Relaxed structures: YIrBi

In YIrBi, one Y atom in 9 was replaced by Sc or Hf. All runs used one cell of 27 atoms, in which the atoms and the lattice relaxed.

Sc substituting for Y in YIrBi (P31m), 1 in 9, relaxed in r2SCAN:
27
Lattice="7.6032 0 -4.0012 3.7975 -6.5636 3.9932 -3.7975 -6.5636 -3.9932" pbc="T T T"
Bi 4.848 -8.311 -6.032
Bi 4.848 -4.816 -6.032
Bi 1.77 -6.564 -5.917
Y 6.085 -10.506 -3.985
Y 2.375 -9.216 -3.984
Ir -3.785 -6.564 -3.992
Sc -0.848 -6.564 -4.019
Ir 3.846 -6.564 -4.001
Y 6.85 -6.564 -4.036
Y 2.375 -3.911 -3.984
Y 6.085 -2.621 -3.985
Ir -0.009 -8.709 -2.258
Ir -0.009 -4.418 -2.258
Bi 1.754 -6.564 -2.09
Bi 1 -11.356 -1.987
Ir 7.604 -8.763 -1.996
Bi 4.823 -8.324 -1.975
Bi 9.36 -6.564 -1.985
Bi 4.823 -4.803 -1.975
Ir 7.604 -4.365 -1.996
Bi 1 -1.771 -1.987
Ir 3.775 -10.982 -1.768
Ir 3.775 -2.145 -1.768
Y 2.223 -9.12 -0.026
Ir 3.817 -6.564 0.006
Y 2.223 -4.008 -0.026
Y 6.843 -6.564 0.067

Sc substituting for Y in YIrBi (P31m), 1 in 9, relaxed in PBEsol:
27
Lattice="7.5614 0 -3.9493 3.7758 -6.5289 3.9397 -3.7758 -6.5289 -3.9397" pbc="T T T"
Ir 3.786 -6.529 -7.887
Bi 4.823 -8.262 -5.955
Bi 4.823 -4.796 -5.955
Bi 1.767 -6.529 -5.833
Sc -0.845 -6.529 -3.967
Y 6.824 -6.529 -3.985
Y 6.045 -10.442 -3.931
Y 2.377 -9.18 -3.93
Ir 3.838 -6.529 -3.948
Y 2.377 -3.878 -3.93
Y 6.045 -2.615 -3.931
Ir -0.006 -8.665 -2.252
Ir -0.006 -4.393 -2.252
Bi 1.752 -6.529 -2.071
Bi 0.989 -11.299 -1.963
Ir 7.563 -8.713 -1.97
Bi 9.315 -6.529 -1.958
Ir 7.563 -4.345 -1.97
Bi 0.989 -1.759 -1.963
Bi 4.794 -8.276 -1.943
Bi 4.794 -4.781 -1.943
Ir 3.757 -10.92 -1.724
Ir 3.757 -2.137 -1.724
Y 2.192 -9.069 -0.03
Ir 3.782 -6.529 0.005
Y 2.192 -3.989 -0.03
Y 6.814 -6.529 0.068

Hf substituting for Y in YIrBi (P31m), 1 in 9, relaxed in r2SCAN:
27
Lattice="7.6243 0 -4.0327 3.8 -6.5418 4.0091 -3.8 -6.5418 -4.0091" pbc="T T T"
Bi 4.879 -8.299 -6.051
Bi 4.879 -4.785 -6.051
Bi 1.811 -6.542 -5.941
Hf -0.893 -6.542 -4.06
Y 6.872 -6.542 -4.056
Y 6.126 -10.476 -3.994
Y 2.428 -9.191 -4.007
Ir -3.701 -6.542 -4.014
Ir 3.881 -6.542 -4.017
Y 2.428 -3.893 -4.007
Y 6.126 -2.608 -3.994
Ir -0.024 -8.619 -2.448
Ir -0.024 -4.465 -2.448
Bi 1.78 -6.542 -2.116
Bi 0.969 -11.278 -2.024
Ir 7.618 -8.743 -2.007
Bi 4.836 -8.308 -1.976
Bi 9.368 -6.542 -1.987
Bi 4.836 -4.776 -1.976
Ir 7.618 -4.34 -2.007
Bi 0.969 -1.806 -2.024
Ir 3.75 -10.998 -1.668
Ir 3.75 -2.086 -1.668
Y 2.19 -9.065 -0.038
Ir 3.835 -6.542 0.012
Y 2.19 -4.019 -0.038
Y 6.852 -6.542 0.092

Hf substituting for Y in YIrBi (P31m), 1 in 9, relaxed in PBEsol:
27
Lattice="7.5791 0 -3.9798 3.7773 -6.5083 3.9561 -3.7773 -6.5083 -3.9561" pbc="T T T"
Bi 4.849 -8.25 -5.971
Bi 4.849 -4.766 -5.971
Bi 1.805 -6.508 -5.865
Y 2.423 -9.154 -3.953
Ir -3.694 -6.508 -3.961
Hf -0.89 -6.508 -4.006
Ir 3.866 -6.508 -3.964
Y 6.843 -6.508 -3.999
Y 2.423 -3.863 -3.953
Y 6.083 -10.412 -3.943
Y 6.083 -2.605 -3.943
Ir -0.018 -8.584 -2.415
Ir -0.018 -4.432 -2.415
Bi 1.774 -6.508 -2.093
Bi 0.963 -11.226 -2.004
Ir 7.575 -8.691 -1.982
Bi 9.33 -6.508 -1.957
Ir 7.575 -4.326 -1.982
Bi 0.963 -1.79 -2.004
Bi 4.801 -8.263 -1.944
Bi 4.801 -4.754 -1.944
Ir 3.736 -10.932 -1.636
Ir 3.736 -2.085 -1.636
Y 2.159 -9.02 -0.04
Ir 3.791 -6.508 0.007
Y 2.159 -3.996 -0.04
Y 6.82 -6.508 0.082
